Relaxed structures: Mg2Pd2Ga3

Films of Mg2Pd2Ga3 with (001) faces were cut to different thicknesses. Each has the bulk's composition, and bare surfaces. Indices refer to the conventional cell of the ordered crystal (C2/m). The in-plane lattice was held at the bulk's, and all atoms relaxed.

Mg2Pd2Ga3 (C2/m), relaxed in r2SCAN+SOC:
{"group": "C2/m", "cell": {"a": 9.308, "b": 4.095, "c": 6.662, "beta": 110.82}, "sites": [["Ga", "2a", 0, 0, 0], ["Ga", "4i", 0.1303, 0, 0.4558], ["Mg", "4i", 0.156, 0.5, 0.79], ["Pd", "4i", 0.1312, 0.5, 0.2025]]}

The (001) surface of Mg2Pd2Ga3 (C2/m), 6.2 Å film, relaxed in r2SCAN:
7
Lattice="5.0837 -0.0074 0 -1.644 3.7507 0 0 0 18.65" pbc="T T F"
Ga 1.408 2.853 6.691
Pd 1.471 0.645 7.958
Mg 3.941 1.727 8.036
Ga 1.27 2.792 9.325
Mg 0.243 0.106 10.614
Pd 2.712 1.189 10.692
Ga 1.132 2.732 11.959

The (001) surface of Mg2Pd2Ga3 (C2/m), 6.2 Å film, relaxed in PBEsol:
7
Lattice="5.0777 -0.0003 0 -1.6368 3.7343 0 0 0 18.65" pbc="T T F"
Ga 1.406 2.842 6.68
Pd 1.466 0.643 7.972
Mg 3.939 1.726 8.037
Ga 1.272 2.784 9.325
Mg 0.243 0.106 10.613
Pd 2.716 1.19 10.678
Ga 1.139 2.725 11.969

The (001) surface of Mg2Pd2Ga3 (C2/m), 6.2 Å film, relaxed in r2SCAN+SOC:
7
Lattice="5.0845 -0.0067 0 -1.6437 3.7501 0 0 0 18.65" pbc="T T F"
Ga 1.409 2.853 6.692
Pd 1.472 0.645 7.958
Mg 3.943 1.728 8.031
Ga 1.271 2.792 9.325
Mg 0.242 0.106 10.619
Pd 2.712 1.189 10.692
Ga 1.132 2.732 11.958

The (001) surface of Mg2Pd2Ga3 (C2/m), 12.4 Å film, relaxed in r2SCAN:
14
Lattice="5.0837 -0.0074 0 -1.644 3.7507 0 0 0 24.8528" pbc="T T F"
Ga 1.313 2.811 6.766
Mg 3.94 1.727 7.975
Pd 1.464 0.642 8.067
Ga 1.377 2.839 9.392
Mg 0.346 0.152 10.619
Pd 2.797 1.226 10.65
Ga 1.359 2.831 12.131
Ga 4.094 1.795 12.721
Mg 1.668 0.731 14.234
Pd 2.656 3.4 14.203
Ga 4.076 1.787 15.461
Pd 0.55 0.241 16.786
Mg 1.514 2.899 16.878
Ga 4.14 1.815 18.087

The (001) surface of Mg2Pd2Ga3 (C2/m), 12.4 Å film, relaxed in PBEsol:
14
Lattice="5.0777 -0.0003 0 -1.6368 3.7343 0 0 0 24.8528" pbc="T T F"
Ga 1.337 2.812 6.772
Mg 3.943 1.728 7.993
Pd 1.467 0.643 8.076
Ga 1.338 2.812 9.411
Mg 0.336 0.147 10.623
Pd 2.794 1.224 10.647
Ga 1.363 2.823 12.138
Ga 4.091 1.793 12.715
Mg 1.677 0.735 14.23
Pd 2.66 3.392 14.206
Ga 4.116 1.804 15.442
Pd 0.545 0.239 16.777
Mg 1.511 2.888 16.859
Ga 4.117 1.804 18.081

The (001) surface of Mg2Pd2Ga3 (C2/m), 12.4 Å film, relaxed in r2SCAN+SOC:
14
Lattice="5.0845 -0.0067 0 -1.6437 3.7501 0 0 0 24.8528" pbc="T T F"
Ga 1.315 2.812 6.766
Mg 3.942 1.728 7.975
Pd 1.467 0.643 8.066
Ga 1.374 2.838 9.394
Mg 0.345 0.151 10.618
Pd 2.798 1.226 10.65
Ga 1.36 2.832 12.132
Ga 4.095 1.795 12.721
Mg 1.67 0.732 14.234
Pd 2.658 3.4 14.203
Ga 4.081 1.789 15.459
Pd 0.547 0.24 16.787
Mg 1.513 2.898 16.878
Ga 4.14 1.815 18.087

The (001) surface of Mg2Pd2Ga3 (C2/m), 18.6 Å film, relaxed in r2SCAN:
21
Lattice="5.0837 -0.0074 0 -1.644 3.7507 0 0 0 31.0557" pbc="T T F"
Ga 1.42 2.858 6.734
Mg 4.008 1.757 7.93
Pd 1.531 0.671 8.031
Ga 1.394 2.847 9.384
Mg 0.392 0.172 10.579
Pd 2.851 1.249 10.616
Ga 1.422 2.859 12.133
Ga 4.128 1.809 12.712
Mg 1.716 0.752 14.211
Pd 2.697 3.418 14.255
Ga 4.184 1.834 15.528
Pd 0.587 0.257 16.801
Mg 1.568 2.923 16.845
Ga 4.24 1.858 18.344
Ga 1.862 0.816 18.923
Pd 0.433 2.426 20.44
Mg 2.892 3.503 20.477
Ga 1.89 0.828 21.671
Pd 1.753 3.004 23.024
Mg -0.724 1.918 23.126
Ga 1.864 0.817 24.322

The (001) surface of Mg2Pd2Ga3 (C2/m), 18.6 Å film, relaxed in PBEsol:
21
Lattice="5.0777 -0.0003 0 -1.6368 3.7343 0 0 0 31.0557" pbc="T T F"
Ga 1.458 2.865 6.742
Pd 1.556 0.682 8.047
Mg 4.032 1.767 7.958
Ga 1.393 2.836 9.4
Mg 0.406 0.178 10.598
Pd 2.866 1.256 10.62
Ga 1.435 2.855 12.14
Ga 4.136 1.813 12.719
Mg 1.717 0.753 14.213
Pd 2.702 3.41 14.259
Ga 4.181 1.833 15.528
Pd 0.583 0.256 16.797
Mg 1.568 2.913 16.843
Ga 4.227 1.853 18.337
Ga 1.851 0.811 18.916
Pd 0.419 2.409 20.435
Mg 2.88 3.488 20.458
Ga 1.893 0.83 21.655
Pd 1.73 2.984 23.009
Mg -0.747 1.898 23.098
Ga 1.828 0.801 24.314

The (001) surface of Mg2Pd2Ga3 (C2/m), 18.6 Å film, relaxed in r2SCAN+SOC:
21
Lattice="5.0845 -0.0067 0 -1.6437 3.7501 0 0 0 31.0557" pbc="T T F"
Ga 1.411 2.854 6.733
Mg 4.006 1.756 7.934
Pd 1.53 0.67 8.034
Ga 1.395 2.847 9.386
Mg 0.391 0.171 10.583
Pd 2.85 1.249 10.618
Ga 1.423 2.859 12.135
Ga 4.128 1.809 12.712
Mg 1.717 0.753 14.213
Pd 2.699 3.418 14.256
Ga 4.185 1.834 15.528
Pd 0.586 0.257 16.8
Mg 1.568 2.922 16.843
Ga 4.241 1.859 18.343
Ga 1.862 0.816 18.92
Pd 0.435 2.426 20.438
Mg 2.894 3.504 20.472
Ga 1.89 0.829 21.67
Pd 1.755 3.005 23.022
Mg -0.721 1.919 23.122
Ga 1.874 0.822 24.323
